Computed properties of AuPdCo6In4 (P3m1)

AuPdCo6In4 was built from AuAgCu6In4 (P3m1; itself made from Cu2In by substitution) by replacing Cu by Co, then replacing Ag by Pd.

How was it computed?
r2SCAN: meta-GGA DFT (VASP), gave the structure
PBEsol: plane-wave DFT (VASP), relaxed for itself
MACE-MPA-0: machine-learned potential, relaxed for itself

Computing times, on virtual CPUs of a shared Intel Xeon server
Method | k-points | One run
r2SCAN (VASP) | 9×9×3 | 6.3 min on 16 CPUs
PBEsol (VASP) | 9×9×3 | 2.4 min on 12 CPUs
MACE-MPA-0 | n/a | under 1 s on 1 CPU
One run is the wall time to compute the 12-atom cell from scratch, at fixed geometry with those k-points, plus any analysis of its bands, orbitals and charges, which differs between methods.

r2SCAN tends to overstate a metal's moments. The spins were started parallel, and another order may lie lower.

What does the calculation predict?
Property | r2SCAN | PBEsol | MACE-MPA-0
Formation energy (eV/atom) | 0.083 | 0.150 | 0.161
Spin moment per atom (μB) | 0.84 | 0.64 | n/a
Volume per atom (Å³) | 15.20 | 14.51 | 15.12
Bulk modulus (GPa) | n/a | n/a | 119

It has no band gap in r2SCAN, and the states at the Fermi level are mainly Co d.

What is known of its stability?
At 0 K, MACE-MPA-0 finds a vibration that is very soft or unstable. In r2SCAN it is unstable against its elements.

Where are the atoms?
The crystal is trigonal, P3m1 (No. 156), with a = 4.394 Å, c = 10.905 Å. Its sites are Co 1b (1/3, 2/3, 0.0098), 1b (1/3, 2/3, 0.2475), 1a (0, 0, 0.1690), 1c (2/3, 1/3, 0.3296), 1b (1/3, 2/3, 0.4863), 1b (1/3, 2/3, 0.7560); Pd 1c (2/3, 1/3, 0.8360); In 1a (0, 0, 0.3998), 1c (2/3, 1/3, 0.0961), 1a (0, 0, 0.9250), 1c (2/3, 1/3, 0.5754); Au 1a (0, 0, 0.6695).